Relaxed structures: Ba2CuZn

Hydrostatic pressure was applied to Ba2CuZn. The atoms and the lattice relaxed at each pressure.

Ba2CuZn (R3m), relaxed in rev-vdW-DF2 (VASP):
{"group": "R3m", "cell": {"a": 4.507, "c": 24.694}, "sites": [["Ba", "3a", 0, 0, 0.0007], ["Ba", "3a", 0, 0, 0.8291], ["Cu", "3a", 0, 0, 0.5816], ["Zn", "3a", 0, 0, 0.2483]]}

Ba2CuZn (R3m), relaxed in MS-PBEl (VASP):
{"group": "R3m", "cell": {"a": 4.557, "c": 25.85}, "sites": [["Ba", "3a", 0, 0, 0.8328], ["Ba", "3a", 0, 0, 0.9972], ["Cu", "3a", 0, 0, 0.5812], ["Zn", "3a", 0, 0, 0.2484]]}

Ba2CuZn (R3m), relaxed in LDA (SIESTA):
{"group": "R3m", "cell": {"a": 4.342, "c": 24.067}, "sites": [["Ba", "3a", 0, 0, 0.0015], ["Ba", "3a", 0, 0, 0.8282], ["Cu", "3a", 0, 0, 0.5815], ["Zn", "3a", 0, 0, 0.2484]]}

Ba2CuZn (R3m), relaxed in optB88-vdW (CP2K):
{"group": "R3m", "cell": {"a": 4.55, "c": 24.733}, "sites": [["Ba", "3a", 0, 0, 0.0015], ["Ba", "3a", 0, 0, 0.8282], ["Cu", "3a", 0, 0, 0.5817], ["Zn", "3a", 0, 0, 0.2482]]}

Ba2CuZn (R3m), at 1.5 GPa, relaxed in r2SCAN (our DFT code):
{"group": "R3m", "cell": {"a": 4.446, "c": 24.39}, "sites": [["Ba", "3a", 0, 0, 0.0015], ["Ba", "3a", 0, 0, 0.8282], ["Cu", "3a", 0, 0, 0.5816], ["Zn", "3a", 0, 0, 0.2482]]}

Ba2CuZn (R3m), at 1.5 GPa, relaxed in PBEsol (our DFT code):
{"group": "R3m", "cell": {"a": 4.385, "c": 23.345}, "sites": [["Ba", "3a", 0, 0, 0.0031], ["Ba", "3a", 0, 0, 0.8267], ["Cu", "3a", 0, 0, 0.5817], ["Zn", "3a", 0, 0, 0.2482]]}

Ba2CuZn (R3m), at 1.5 GPa, relaxed in rev-vdW-DF2 (VASP):
{"group": "R3m", "cell": {"a": 4.436, "c": 23.386}, "sites": [["Ba", "3a", 0, 0, 0.0043], ["Ba", "3a", 0, 0, 0.8254], ["Cu", "3a", 0, 0, 0.5816], ["Zn", "3a", 0, 0, 0.2482]]}

Ba2CuZn (R3m), at 1.5 GPa, relaxed in r2SCAN+D3(BJ) (our DFT code):
{"group": "R3m", "cell": {"a": 4.42, "c": 23.836}, "sites": [["Ba", "3a", 0, 0, 0.003], ["Ba", "3a", 0, 0, 0.8267], ["Cu", "3a", 0, 0, 0.5816], ["Zn", "3a", 0, 0, 0.2483]]}

Ba2CuZn (R3m), at 1.5 GPa, relaxed in MS-PBEl (VASP):
{"group": "R3m", "cell": {"a": 4.463, "c": 24.509}, "sites": [["Ba", "3a", 0, 0, 0.0011], ["Ba", "3a", 0, 0, 0.829], ["Cu", "3a", 0, 0, 0.5819], ["Zn", "3a", 0, 0, 0.2477]]}

Ba2CuZn (R3m), at 1.5 GPa, relaxed in HSE06 (our DFT code):
{"group": "R3m", "cell": {"a": 4.49, "c": 24.667}, "sites": [["Ba", "3a", 0, 0, 0.1728], ["Ba", "3a", 0, 0, 0.9975], ["Cu", "3a", 0, 0, 0.4184], ["Zn", "3a", 0, 0, 0.7518]]}

Ba2CuZn (R3m), at 3 GPa, relaxed in r2SCAN (our DFT code):
{"group": "R3m", "cell": {"a": 4.406, "c": 22.792}, "sites": [["Ba", "3a", 0, 0, 0.0055], ["Ba", "3a", 0, 0, 0.8242], ["Cu", "3a", 0, 0, 0.5817], ["Zn", "3a", 0, 0, 0.2483]]}

Ba2CuZn (R3m), at 3 GPa, relaxed in PBEsol (our DFT code):
{"group": "R3m", "cell": {"a": 4.353, "c": 21.727}, "sites": [["Ba", "3a", 0, 0, 0.1776], ["Ba", "3a", 0, 0, 0.9928], ["Cu", "3a", 0, 0, 0.4181], ["Zn", "3a", 0, 0, 0.7519]]}

Ba2CuZn (R3m), at 3 GPa, relaxed in rev-vdW-DF2 (VASP):
{"group": "R3m", "cell": {"a": 4.401, "c": 21.853}, "sites": [["Ba", "3a", 0, 0, 0.0081], ["Ba", "3a", 0, 0, 0.8215], ["Cu", "3a", 0, 0, 0.582], ["Zn", "3a", 0, 0, 0.2481]]}

Ba2CuZn (R3m), at 3 GPa, relaxed in r2SCAN+D3(BJ) (our DFT code):
{"group": "R3m", "cell": {"a": 4.411, "c": 21.325}, "sites": [["Ba", "3a", 0, 0, 0.1796], ["Ba", "3a", 0, 0, 0.991], ["Cu", "3a", 0, 0, 0.4181], ["Zn", "3a", 0, 0, 0.7518]]}

Ba2CuZn (R3m), at 3 GPa, relaxed in MS-PBEl (VASP):
{"group": "R3m", "cell": {"a": 4.412, "c": 23.153}, "sites": [["Ba", "3a", 0, 0, 0.1744], ["Ba", "3a", 0, 0, 0.9958], ["Cu", "3a", 0, 0, 0.4179], ["Zn", "3a", 0, 0, 0.7523]]}

Ba2CuZn (R3m), at 3 GPa, relaxed in HSE06 (our DFT code):
{"group": "R3m", "cell": {"a": 4.425, "c": 23.703}, "sites": [["Ba", "3a", 0, 0, 0.005], ["Ba", "3a", 0, 0, 0.8247], ["Cu", "3a", 0, 0, 0.5817], ["Zn", "3a", 0, 0, 0.2482]]}

Ba2CuZn (R3m), at 4.5 GPa, relaxed in r2SCAN (our DFT code):
{"group": "R3m", "cell": {"a": 4.479, "c": 19.163}, "sites": [["Ba", "3a", 0, 0, 0.185], ["Ba", "3a", 0, 0, 0.9858], ["Cu", "3a", 0, 0, 0.4177], ["Zn", "3a", 0, 0, 0.7518]]}

Ba2CuZn (R3m), at 4.5 GPa, relaxed in PBEsol (our DFT code):
{"group": "R3m", "cell": {"a": 4.403, "c": 18.744}, "sites": [["Ba", "3a", 0, 0, 0.1862], ["Ba", "3a", 0, 0, 0.9847], ["Cu", "3a", 0, 0, 0.417], ["Zn", "3a", 0, 0, 0.7525]]}

Ba2CuZn (R3m), at 4.5 GPa, relaxed in rev-vdW-DF2 (VASP):
{"group": "R3m", "cell": {"a": 4.455, "c": 18.955}, "sites": [["Ba", "3a", 0, 0, 0.0152], ["Ba", "3a", 0, 0, 0.8139], ["Cu", "3a", 0, 0, 0.5829], ["Zn", "3a", 0, 0, 0.2476]]}

Ba2CuZn (R3m), at 4.5 GPa, relaxed in r2SCAN+D3(BJ) (our DFT code):
{"group": "R3m", "cell": {"a": 4.474, "c": 18.48}, "sites": [["Ba", "3a", 0, 0, 0.0164], ["Ba", "3a", 0, 0, 0.8126], ["Cu", "3a", 0, 0, 0.5824], ["Zn", "3a", 0, 0, 0.2482]]}

Ba2CuZn (R3m), at 4.5 GPa, relaxed in MS-PBEl (VASP):
{"group": "R3m", "cell": {"a": 4.455, "c": 19.966}, "sites": [["Ba", "3a", 0, 0, 0.0108], ["Ba", "3a", 0, 0, 0.818], ["Cu", "3a", 0, 0, 0.5827], ["Zn", "3a", 0, 0, 0.2481]]}

Ba2CuZn (R3m), at 4.5 GPa, relaxed in HSE06 (our DFT code):
{"group": "R3m", "cell": {"a": 4.514, "c": 20.037}, "sites": [["Ba", "3a", 0, 0, 0.0112], ["Ba", "3a", 0, 0, 0.8181], ["Cu", "3a", 0, 0, 0.5817], ["Zn", "3a", 0, 0, 0.2486]]}

Ba2CuZn (R3m), at 4.5 GPa, relaxed in optB88-vdW (CP2K):
{"group": "R3m", "cell": {"a": 4.486, "c": 19.567}, "sites": [["Ba", "3a", 0, 0, 0.0138], ["Ba", "3a", 0, 0, 0.8154], ["Cu", "3a", 0, 0, 0.5826], ["Zn", "3a", 0, 0, 0.2478]]}
